Computed properties of MgV3N (Pm-3m)

MgV3N was derived from MgTi3N (Pm-3m) by replacing Ti by V.

The geometry is from r2SCAN (500 eV cutoff) under symmetry constraints. Values from PBEsol follow a separate relaxation.

Computing times, on virtual CPUs of a shared Intel Xeon server
Method | k-points | One run
r2SCAN | 8×8×8 | 30 s on 1 CPU
PBEsol | 8×8×8 | 12 s on 1 CPU
r2SCAN+SOC | 8×8×8 | 50 s on 1 CPU
HSE06 | 7×7×7 | 52 s on 2 CPUs
HISS+SOC | 7×7×7 | 3.5 min on 8 CPUs
PBEsol+DMFT (w2dynamics) | 16×16×16 | not given
One run is the wall time to compute the 5-atom cell from scratch, at fixed geometry with those k-points, plus any analysis of its bands, orbitals and charges, which differs between methods. DMFT's k-points and times are for primitive cells, which can have fewer atoms, and one run covers its bands and all the iterations of its loop.

A machine-learned potential finds that this structure, once disturbed, distorts and gains at least 6 meV per atom. The plasma energy is the unscreened one, from the bands' slopes on the Fermi surface, which was sampled on a fine grid of its own, and not on the k-mesh. It is not the plasmon's energy, which is shifted by transitions between bands. Among metals that have been measured, Drude fits to optical data mostly come within 10% of such values for simple and noble metals. They are up to about 40% lower for transition metals and their compounds, and lower still for strongly correlated ones. The product ρλ of resistivity and mean free path follows from the Fermi surface alone, which was sampled on a fine grid of its own, and not on the k-mesh. It assumes one mean free path λ for all electrons, and gives neither ρ nor λ by itself. The smaller it is, the less resistivity a thin film's or wire's surfaces add. As a guide to real films it is rough: among metals that have been measured, fits to resistivity against thickness match it for some, and are larger for most, at times tenfold.

data_MgV3N
_symmetry_space_group_name_H-M 'Pm-3m'
_symmetry_Int_Tables_number 221
_cell_length_a 3.98
_cell_length_b 3.98
_cell_length_c 3.98
_cell_angle_alpha 90
_cell_angle_beta 90
_cell_angle_gamma 90
loop_
_atom_site_label
_atom_site_fract_x
_atom_site_fract_y
_atom_site_fract_z
N1 0.5 0.5 0.5
Mg1 0 0 0
V1 0 0.5 0.5

Method | Formation energy (eV/atom) | Volume per atom (Å³) | Drude plasma energy (mean over directions), in eV | Resistivity times mean free path, ρλ (mean over directions), in 10⁻¹⁶ Ω m²
r2SCAN | −0.380 | 12.61 | 3.48 | 7.9
PBEsol | −0.407 | 12.40 | 3.46 | 7.5

It has no band gap in r2SCAN, and the states at the Fermi level are mainly V d. It has none in HSE06 or HISS+SOC either. Dynamical mean-field theory (PBEsol+DMFT in w2dynamics; U = 5.8 eV and J = 0.64 eV on V d; a static U of 6 eV on N p) describes the paramagnet at 600 K. Such results depend on U and J, and some true Mott insulators stay metals. The paramagnet is a Fermi liquid. It has a mass enhancement of 1.6 and no large unscreened d moment.

At 0 K, PBEsol finds no imaginary vibration at the zone centre, though the machine-learned potential SevenNet-0 finds it unstable, with imaginary vibration in a supercell of 40 atoms (down to 56i cm⁻¹).